Relaxed structures: Zr5Ga3

The amount of Al in Zr5Ga3 was varied, by putting it in place of one Ga atom in cells of 32 and 16 atoms. In each cell the atoms and the lattice relaxed.

Zr5Ga3 (P63/mcm), relaxed in r2SCAN:
{"group": "P6_3/mcm", "cell": {"a": 8.098, "c": 5.748}, "sites": [["Ga", "6g", 0, 0.3918, 0.75], ["Zr", "4d", "1/3", "2/3", 0], ["Zr", "6g", 0, 0.243, 0.25]]}

Zr5Ga3 (P63/mcm), relaxed in PBEsol:
{"group": "P6_3/mcm", "cell": {"a": 8.098, "c": 5.53}, "sites": [["Ga", "6g", 0, 0.3898, 0.75], ["Zr", "4d", "1/3", "2/3", 0], ["Zr", "6g", 0, 0.2429, 0.25]]}

Zr5Ga3 (P63/mcm), relaxed in r2SCAN+SOC:
{"group": "P6_3/mcm", "cell": {"a": 8.097, "c": 5.749}, "sites": [["Ga", "6g", 0, 0.3919, 0.75], ["Zr", "4d", "1/3", "2/3", 0], ["Zr", "6g", 0, 0.243, 0.25]]}

Zr5Ga3 (P63/mcm), relaxed in HSE12s:
{"group": "P6_3/mcm", "cell": {"a": 8.079, "c": 5.792}, "sites": [["Ga", "6g", 0, 0.3923, 0.75], ["Zr", "4d", "1/3", "2/3", 0], ["Zr", "6g", 0, 0.2433, 0.25]]}

Zr5Ga3 (P63/mcm), relaxed in HSE06:
{"group": "P6_3/mcm", "cell": {"a": 8.067, "c": 5.793}, "sites": [["Ga", "6g", 0, 0.3923, 0.75], ["Zr", "4d", "1/3", "2/3", 0], ["Zr", "6g", 0, 0.2434, 0.25]]}

Al substituting for Ga in Zr5Ga3 (P63/mcm), 8.33% Al, relaxed in r2SCAN:
{"group": "Amm2", "cell": {"a": 11.494, "b": 14.053, "c": 8.104}, "sites": [["Al", "2b", 0.5, 0, 0.602], ["Ga", "2a", 0, 0, 0.6101], ["Ga", "4c", 0.2559, 0, 0.394], ["Ga", "4d", 0, 0.1962, 0.1958], ["Ga", "4e", 0.5, 0.1953, 0.1961], ["Ga", "8f", 0.248, 0.1956, 0.804], ["Zr", "2a", 0, 0, 0.2436], ["Zr", "2b", 0.5, 0, 0.2389], ["Zr", "4c", 0.2502, 0, 0.7587], ["Zr", "4d", 0, 0.1217, 0.8791], ["Zr", "4e", 0.5, 0.1213, 0.8778], ["Zr", "8f", 0.1247, 0.1651, 0.4998], ["Zr", "8f", 0.2493, 0.1214, 0.1221], ["Zr", "8f", 0.3744, 0.17, 0.4997]]}

Al substituting for Ga in Zr5Ga3 (P63/mcm), 8.33% Al, relaxed in PBEsol:
{"group": "Amm2", "cell": {"a": 11.045, "b": 14.064, "c": 8.105}, "sites": [["Al", "2b", 0.5, 0, 0.6025], ["Ga", "2a", 0, 0, 0.6133], ["Ga", "4c", 0.2548, 0, 0.3919], ["Ga", "4d", 0, 0.1951, 0.1956], ["Ga", "4e", 0.5, 0.1944, 0.194], ["Ga", "8f", 0.2484, 0.1944, 0.8051], ["Zr", "2a", 0, 0, 0.2456], ["Zr", "2b", 0.5, 0, 0.2375], ["Zr", "4c", 0.2494, 0, 0.7593], ["Zr", "4d", 0, 0.1215, 0.8801], ["Zr", "4e", 0.5, 0.1216, 0.8768], ["Zr", "8f", 0.1242, 0.1658, 0.5005], ["Zr", "8f", 0.2493, 0.1216, 0.1221], ["Zr", "8f", 0.3739, 0.1692, 0.4988]]}

Al substituting for Ga in Zr5Ga3 (P63/mcm), 8.33% Al, relaxed in HSE06:
{"group": "Amm2", "cell": {"a": 11.595, "b": 13.986, "c": 8.072}, "sites": [["Al", "2b", 0.5, 0, 0.6027], ["Ga", "2a", 0, 0, 0.6098], ["Ga", "4c", 0.2565, 0, 0.394], ["Ga", "4d", 0, 0.1967, 0.1958], ["Ga", "4e", 0.5, 0.1953, 0.1967], ["Ga", "8f", 0.2475, 0.1959, 0.8038], ["Zr", "2a", 0, 0, 0.2439], ["Zr", "2b", 0.5, 0, 0.2402], ["Zr", "4c", 0.2506, 0, 0.7579], ["Zr", "4d", 0, 0.122, 0.8788], ["Zr", "4e", 0.5, 0.1213, 0.8776], ["Zr", "8f", 0.125, 0.1642, 0.4995], ["Zr", "8f", 0.2491, 0.1217, 0.1222], ["Zr", "8f", 0.3747, 0.1707, 0.5]]}

Al substituting for Ga in Zr5Ga3 (P63/mcm), 16.7% Al, relaxed in r2SCAN:
16
Lattice="0 0 5.7437 8.1124 0 0 -4.0562 7.0415 0" pbc="T T T"
Zr 1.95 0 1.436
Al 4.901 0 1.436
Zr -0.986 1.71 1.436
Ga 1.59 2.753 1.436
Ga -2.467 4.289 1.436
Zr 3.071 5.331 1.436
Zr 4.052 2.376 2.873
Zr -0.004 4.666 2.873
Ga 3.21 0 4.308
Zr 6.165 0 4.308
Zr 0.994 1.71 4.308
Ga 6.522 2.747 4.308
Ga 2.466 4.294 4.308
Zr -3.062 5.331 4.308
Zr 4.052 2.376 5.742
Zr -0.004 4.666 5.742

Al substituting for Ga in Zr5Ga3 (P63/mcm), 16.7% Al, relaxed in PBEsol:
16
Lattice="0 0 5.5098 8.1143 0 0 -4.0571 7.0531 0" pbc="T T T"
Zr 1.955 0 1.377
Al 4.918 0 1.377
Zr -0.987 1.715 1.377
Ga 1.578 2.743 1.377
Ga -2.479 4.311 1.377
Zr 3.07 5.338 1.377
Zr 4.05 2.374 2.759
Zr -0.007 4.679 2.759
Ga 3.193 0 4.132
Zr 6.181 0 4.132
Zr 0.995 1.719 4.132
Ga 6.533 2.735 4.132
Ga 2.475 4.318 4.132
Zr -3.062 5.334 4.132
Zr 4.05 2.374 5.506
Zr -0.007 4.679 5.506

Al substituting for Ga in Zr5Ga3 (P63/mcm), 16.7% Al, relaxed in r2SCAN+SOC:
16
Lattice="0 0 5.7441 8.1116 0 0 -4.0558 7.0405 0" pbc="T T T"
Zr 1.95 0 1.436
Al 4.9 0 1.436
Zr -0.986 1.71 1.436
Ga 1.589 2.752 1.436
Ga -2.466 4.288 1.436
Zr 3.07 5.33 1.436
Zr 4.052 2.375 2.874
Zr -0.004 4.665 2.874
Ga 3.21 0 4.308
Zr 6.164 0 4.308
Zr 0.994 1.71 4.308
Ga 6.521 2.747 4.308
Ga 2.465 4.294 4.308
Zr -3.062 5.33 4.308
Zr 4.052 2.375 5.743
Zr -0.004 4.665 5.743

Al substituting for Ga in Zr5Ga3 (P63/mcm), 16.7% Al, relaxed in HSE12s:
16
Lattice="0 0 5.7959 8.0922 0 0 -4.0461 7.0128 0" pbc="T T T"
Zr 4.043 2.36 0
Zr -0.003 4.653 0
Zr 1.956 0 1.449
Al 4.896 0 1.449
Zr -0.984 1.705 1.449
Ga 1.588 2.747 1.449
Ga -2.458 4.266 1.449
Zr 3.062 5.308 1.449
Zr 4.043 2.36 2.898
Zr -0.003 4.653 2.898
Ga 3.196 0 4.347
Zr 6.142 0 4.347
Zr 0.99 1.707 4.347
Ga 6.503 2.744 4.347
Ga 2.457 4.268 4.347
Zr -3.056 5.306 4.347

Al substituting for Ga in Zr5Ga3 (P63/mcm), 16.7% Al, relaxed in HSE06:
16
Lattice="0 0 5.7986 8.0851 0 0 -4.0425 6.9986 0" pbc="T T T"
Zr 4.039 2.362 0
Zr -0.003 4.637 0
Zr 1.956 0 1.45
Al 4.891 0 1.45
Zr 7.101 1.701 1.45
Ga 1.589 2.74 1.45
Ga -2.454 4.259 1.45
Zr 3.059 5.297 1.45
Zr 4.039 2.362 2.9
Zr -0.003 4.637 2.9
Ga 3.194 0 4.349
Zr 6.132 0 4.349
Zr 0.99 1.702 4.349
Ga 6.496 2.737 4.349
Ga 2.453 4.261 4.349
Zr -3.053 5.296 4.349
